Relaxed structures: SrPbHf2O6

In SrPbHf2O6, one Hf atom in 8 was replaced by Sc, V or Sb. All runs used one cell of 40 atoms, in which the atoms and the lattice relaxed.

Sc substituting for Hf in SrPbHf2O6 (I-42m), 1 in 8, relaxed in PBEsol (Quantum ESPRESSO):
{"group": "I-4", "cell": {"a": 8.091, "c": 16.552}, "sites": [["Hf", "2a", 0, 0, 0], ["Hf", "2c", 0, 0.5, 0.25], ["Hf", "2d", 0, 0.5, 0.75], ["Hf", "4e", 0, 0, 0.2487], ["Hf", "4f", 0, 0.5, 0.5001], ["O", "4e", 0, 0, 0.1243], ["O", "4e", 0, 0, 0.3739], ["O", "4f", 0, 0.5, 0.125], ["O", "4f", 0, 0.5, 0.6249], ["O", "8g", 0.0569, 0.2503, 0.2505], ["O", "8g", 0.0576, 0.2503, 0.7506], ["O", "8g", 0.0587, 0.7482, 0.4992], ["O", "8g", 0.0601, 0.7501, 0.0001], ["Pb", "8g", 0.2411, 0.7565, 0.3785], ["Sc", "2b", 0, 0, 0.5], ["Sr", "8g", 0.2466, 0.7533, 0.6244]]}

V substituting for Hf in SrPbHf2O6 (I-42m), 1 in 8, spin-polarized, relaxed in PBEsol (Quantum ESPRESSO):
{"group": "I-4", "cell": {"a": 8.049, "c": 16.484}, "sites": [["Hf", "2a", 0, 0, 0], ["Hf", "2c", 0, 0.5, 0.25], ["Hf", "2d", 0, 0.5, 0.75], ["Hf", "4e", 0, 0, 0.25], ["Hf", "4f", 0, 0.5, 0.0002], ["O", "4e", 0, 0, 0.1259], ["O", "4e", 0, 0, 0.3795], ["O", "4f", 0, 0.5, 0.1249], ["O", "4f", 0, 0.5, 0.6247], ["O", "8g", 0.0375, 0.7608, 0.5005], ["O", "8g", 0.0486, 0.7491, 0.0017], ["O", "8g", 0.0581, 0.2499, 0.2542], ["O", "8g", 0.0595, 0.2501, 0.7497], ["Pb", "8g", 0.2422, 0.7571, 0.3753], ["Sr", "8g", 0.2438, 0.245, 0.3782], ["V", "2b", 0, 0, 0.5]]}
